Crystal record: Y6Mg2AlIn3 (I4mm)

Y6Mg2AlIn3 was modelled from Y3ZnAl2 (P4/mmm) by replacing 75% of the Al by In in an ordered pattern, then replacing Zn by Mg.

We optimised the atoms and lattice with plane-wave r2SCAN in our DFT code, keeping the symmetry. For comparison we relaxed it with the hybrid HSE06 (our DFT code), PBEsol (our DFT code) and the machine-learned potential PET-MAD-S 1.6.

Computing times, on virtual CPUs of a shared AMD EPYC server
Method | k-points | One run
r2SCAN (our DFT code) | 6×6×6 | 87 s on 1 CPU
PBEsol (our DFT code) | 6×6×6 | 51 s on 1 CPU
r2SCAN-L (VASP) | 6×6×6 | not given
r2SCAN+SOC (our DFT code) | 6×6×6 | 69 s on 4 CPUs
HSE06 (our DFT code) | 6×6×6 | 70 s on 12 CPUs
HISS (our DFT code) | 6×6×6 | 78 s on 12 CPUs
PET-MAD-S 1.6 | n/a | under 1 s on 1 CPU
One run is the wall time to compute the 12-atom cell from scratch, at fixed geometry with those k-points, plus any analysis of its bands, orbitals and charges, which differs between methods.

HSE06 tends to make a metal's bands too wide and its moments too large, so a GGA is often nearer to measurement. The density of states is a broadened average over interpolated bands, and can be 20% or more from the value at the Fermi level itself.

data_Y6Mg2AlIn3
_symmetry_space_group_name_H-M 'I4mm'
_symmetry_Int_Tables_number 107
_cell_length_a 5.311
_cell_length_b 5.311
_cell_length_c 22.309
_cell_angle_alpha 90
_cell_angle_beta 90
_cell_angle_gamma 90
loop_
_atom_site_label
_atom_site_fract_x
_atom_site_fract_y
_atom_site_fract_z
In1 0 0 0.0857
Al1 0 0 0.5856
In2 0 0 0.4159
In3 0 0 0.9153
Mg1 0 0 0.249
Mg2 0 0 0.7483
Y1 0 0.5 0.0022
Y2 0 0.5 0.1644
Y3 0 0.5 0.3335

At 0 K, r2SCAN finds no imaginary vibration at the zone centre.

Property | r2SCAN | HSE06 | PBEsol | PET-MAD-S 1.6
Formation energy (eV/atom) | −0.449 | −0.450 | −0.397 | −0.445
Volume per atom (Å³) | 26.22 | 26.14 | 25.29 | 26.33
Bulk modulus (GPa) | n/a | n/a | 58 | 53
Density of states within 0.4 eV of E_F (states/eV per atom) | 0.60 | 0.48 | 0.69 | n/a
Shear modulus (GPa) | n/a | n/a | 31 | 25
Debye temperature from elasticity (K) | n/a | n/a | 276 | 248

It has no band gap in r2SCAN, and the states at the Fermi level are mainly Y d. It has none in HSE06 or HISS either.